Crystal record: V5CrGa2 (P-4m2)

V5CrGa2 was modelled from V3Ga (Pm-3n) by replacing 16.7% of the V by Mo in an ordered pattern, then replacing Mo by Cr.

GPAW relaxed the cell in PBEsol, with GPAW's PBE PAW data sets, plane waves to 550 eV, Gaussian smearing of 0.1 eV. A copy was also relaxed with the machine-learned potential SevenNet-0 and r2SCAN (our DFT code).

Computing times, on virtual CPUs of a shared Intel Xeon (Granite Rapids) server
Method | k-points | One run
PBEsol (GPAW) | 7×7×7 | 1.8 min on 4 CPUs
r2SCAN (our DFT code) | 7×7×7 | not given
SevenNet-0 | n/a | under 1 s on 1 CPU
One run is the wall time to compute the 8-atom cell from scratch, at fixed geometry with those k-points, plus any analysis of its bands, orbitals and charges, which differs between methods.

The density of states is a broadened average over interpolated bands, and can be 20% or more from the value at the Fermi level itself. The properties listed below are for a state with no moment on Cr.

The crystal is tetragonal (P-4m2). Its primitive cell in JSON:
{"lattice_angstrom": [[4.6868, 0.0, 0.0], [0.0, 4.748, 0.0], [0.0, 0.0, 4.6868]], "species": ["Cr", "V", "V", "V", "V", "V", "Ga", "Ga"], "fractional": [[0.5, 0.25, 0.0], [0.5, 0.75, 0.0], [0.2552, 0.0031, 0.5], [0.7448, 0.0031, 0.5], [0.0, 0.4969, 0.2448], [0.0, 0.4969, 0.7552], [0.5, 0.4999, 0.5], [0.0, 0.0001, 0.0]]}

At 0 K, SevenNet-0 finds no imaginary vibration in a supercell of 64 atoms.

Property | Method and value
Formation energy (eV/atom) | PBEsol gives −0.174, SevenNet-0 gives −0.198, r2SCAN gives −0.167
Volume per atom (Å³) | PBEsol gives 13.04, SevenNet-0 gives 13.39, r2SCAN gives 13.14
Bulk modulus (GPa) | SevenNet-0 gives 168
Density of states at E_F (states/eV per atom) | PBEsol gives 1.82, r2SCAN gives 1.56

It has no band gap in PBEsol, and the states at the Fermi level are mainly V d.